Relaxed structures: Mo4SSe7

One point defect at a time was put into Mo4SSe7: Mo vacancy (site 3 of 4); Mo vacancy (site 4 of 4). The perfect cell has 24 atoms. Its lattice was held, and the atoms relaxed.

A neutral Mo vacancy (site 3 of 4) in Mo4SSe7 (Cm), 24-atom cell, relaxed in PBE+D3(BJ) (VASP):
23
Lattice="1.1739 -3.2615 -5.5234 1.1739 3.2615 -5.5234 11.7998 -1.6307 5.3921" pbc="T T T"
Se 3.361 -0.001 -8.892
Mo 4.622 0 -6.705
Se 2.782 -1.626 -6.126
Se 2.766 1.626 -6.138
Se 6.07 -1.63 -5.434
Mo 10.776 -1.536 -4.514
Mo 4.03 -1.631 -3.938
Mo 4.028 1.631 -3.945
Se 2.185 0.001 -3.365
Se 8.651 -1.29 -3.15
Se 8.655 1.3 -3.14
Se 5.487 -3.263 -2.678
Se 5.463 0.002 -2.662
Se 11.762 -1.806 -2.164
Mo 10.209 -0.003 -1.61
Mo 3.437 -0.001 -1.173
Se 8.407 -3.257 -0.578
Se 8.125 0.001 -0.156
Se 4.896 -1.632 0.087
S 11.241 0 0.549
S 11.334 -3.259 0.716
Mo 9.598 -1.715 1.009
Se 10.603 -1.479 3.355

A neutral Mo vacancy (site 4 of 4) in Mo4SSe7 (Cm), 24-atom cell, relaxed in PBE+D3(BJ) (VASP):
23
Lattice="1.1739 -3.2615 -5.5234 1.1739 3.2615 -5.5234 11.7998 -1.6307 5.3921" pbc="T T T"
Se 3.279 -0.308 -8.803
Mo 4.657 -0.084 -6.713
Se 2.865 1.628 -6.183
Se 3.023 -1.631 -5.677
Se 6.346 -1.635 -5.719
Se 9.22 0.005 -5.714
Mo 10.691 -1.633 -4.461
Mo 4.15 1.633 -4.005
Se 2.112 0.299 -3.285
Se 8.661 -1.635 -2.953
Se 8.649 1.633 -2.95
Se 5.379 -3.091 -2.897
Se 5.403 -0.132 -2.872
Se 11.94 -1.636 -2.247
Mo 10.097 -3.262 -1.658
Mo 10.094 -0.001 -1.669
Mo 3.475 0.075 -1.186
Se 8.047 -0.008 -0.195
Se 4.954 -1.631 -0.021
S 11.193 -3.263 0.483
S 11.182 -0.001 0.464
Mo 9.522 -1.632 1.071
Se 10.768 -1.628 3.283
